Relaxed structures: MgZn2WN4

In MgZn2WN4, every Zn atom was replaced by Cd or Hg. Each began in the structure of MgZn2WN4, and the atoms and the lattice relaxed within its symmetry.

MgZn2WN4 (I-42m), relaxed in SOGGA (VASP):
{"group": "I-42m", "cell": {"a": 4.692, "c": 8.89}, "sites": [["Mg", "2a", 0, 0, 0], ["N", "8i", 0.2312, 0.2312, 0.6208], ["W", "2b", 0, 0, 0.5], ["Zn", "4d", 0, 0.5, 0.25]]}

MgCd2WN4 (I-42m), relaxed in SOGGA (VASP):
{"group": "I-42m", "cell": {"a": 4.823, "c": 9.803}, "sites": [["Cd", "4d", 0, 0.5, 0.25], ["Mg", "2a", 0, 0, 0], ["N", "8i", 0.23, 0.23, 0.605], ["W", "2b", 0, 0, 0.5]]}

MgHg2WN4 (I-42m), relaxed in SOGGA (VASP):
{"group": "I-42m", "cell": {"a": 4.853, "c": 9.96}, "sites": [["Hg", "4d", 0, 0.5, 0.25], ["Mg", "2a", 0, 0, 0], ["N", "8i", 0.231, 0.231, 0.6011], ["W", "2b", 0, 0, 0.5]]}

MgCd2WN4 (I-42m), held on the lattice of MgZn2WN4, relaxed in SOGGA (VASP):
{"group": "I-42m", "cell": {"a": 4.692, "c": 8.89}, "sites": [["Cd", "4d", 0, 0.5, 0.25], ["Mg", "2a", 0, 0, 0], ["N", "8i", 0.2379, 0.2379, 0.6057], ["W", "2b", 0, 0, 0.5]]}
